CdSn3Te4 (P-43m)

This crystal was built from CdZn3S4 (P-43m) by replacing S by Te, then replacing Zn by Sn.

Structure relaxed by PBEsol in the program VASP. Relaxed separately: the machine-learned potential SevenNet-l3i5 and r2SCAN (VASP).

Computing times, on virtual CPUs of a shared server
Method | k-points | One run
PBEsol (VASP) | 6×6×6 | 2 min on 1 CPU
r2SCAN (VASP) | 6×6×6 | 2.5 min on 6 CPUs
SevenNet-l3i5 | n/a | under 1 s on 1 CPU
One run is the wall time to compute the 8-atom cell from scratch, at fixed geometry with those k-points, plus any analysis of its bands, orbitals and charges, which differs between methods.

A machine-learned potential finds that this structure, once disturbed, distorts and gains at least 94 meV per atom.

The crystal is cubic (P-43m). Its primitive cell in JSON:
{"lattice_angstrom": [[6.9507, 0.0, 0.0], [0.0, 6.9507, 0.0], [0.0, 0.0, 6.9507]], "species": ["Te", "Te", "Te", "Te", "Sn", "Sn", "Sn", "Cd"], "fractional": [[0.2362, 0.2362, 0.2362], [0.7638, 0.7638, 0.2362], [0.2362, 0.7638, 0.7638], [0.7638, 0.2362, 0.7638], [0.0, 0.5, 0.5], [0.5, 0.0, 0.5], [0.5, 0.5, 0.0], [0.0, 0.0, 0.0]]}

Cd has 4 Te at 2.84 Å; Sn has 4 Te at 3.07 Å.

At 0 K, PBEsol finds it unstable against strain.

Method | Formation energy (eV/atom) | Volume per atom (Å³) | Highest TO phonon at Γ (cm⁻¹)
PBEsol | −0.011 | 41.97 | 121
SevenNet-l3i5 | −0.137 | 45.17 | 119
r2SCAN | n/a | 43.27 | n/a

It has no band gap in PBEsol.